Orthorhombic SrCaBi6 from first principles

SrCaBi6 was modelled from SrCaBi6 (P4/mmm) by rearranging the Ca and Sr atoms into a pattern of space group Amm2.

PBEsol: plane-wave DFT (VASP), gave the structure
MACE-MPA-0: machine-learned potential, relaxed for itself

Computing times, on virtual CPUs of a shared Intel Xeon server
Method | k-points | One run
PBEsol (VASP) | 6×4×6 | 5 min on 16 CPUs
r2SCAN (VASP) | 6×4×6 | 9.6 min on 16 CPUs
rMS-RPBEl (VASP) | 6×4×6 | 14 min on 16 CPUs
MACE-MPA-0 | n/a | under 1 s on 1 CPU
One run is the wall time to compute the 24-atom cell from scratch, at fixed geometry with those k-points, plus any analysis of its bands, orbitals and charges, which differs between methods.

The density of states is a broadened average over interpolated bands, and can be 20% or more from the value at the Fermi level itself. The k-mesh alone can make changes of about 3% in the density of states, so its trend here is hardly resolved.

Formation energy (eV/atom): PBEsol gives −0.468, MACE-MPA-0 gives −0.433
Volume per atom (Å³): PBEsol gives 30.35, MACE-MPA-0 gives 32.16
Bulk modulus (GPa): MACE-MPA-0 gives 43
Density of states within 0.4 eV of E_F (states/eV per atom): PBEsol gives 0.50

It has no band gap in PBEsol, and the states at the Fermi level are mainly Bi p.

At 0 K, MACE-MPA-0 finds no imaginary vibration in a supercell of 48 atoms.

The crystal is orthorhombic, Amm2 (No. 38), with a = 10.027 Å, b = 6.973 Å, c = 20.839 Å. Its sites are Ca 2b (1/2, 0, 0.9990), 2b (1/2, 0, 0.6671), 2a (0, 0, 0.0006); Sr 2b (1/2, 0, 0.3346), 2a (0, 0, 0.6669), 2a (0, 0, 0.3317); Bi 2a (0, 0, 0.4996), 2a (0, 0, 0.1637), 2a (0, 0, 0.8358), 2b (1/2, 0, 0.5029), 2b (1/2, 0, 0.1647), 2b (1/2, 0, 0.8333), 8f (0.2487, 0.255, 0.4187), 8f (0.2529, 0.248, 0.0824), 8f (0.2536, 0.253, 0.2489).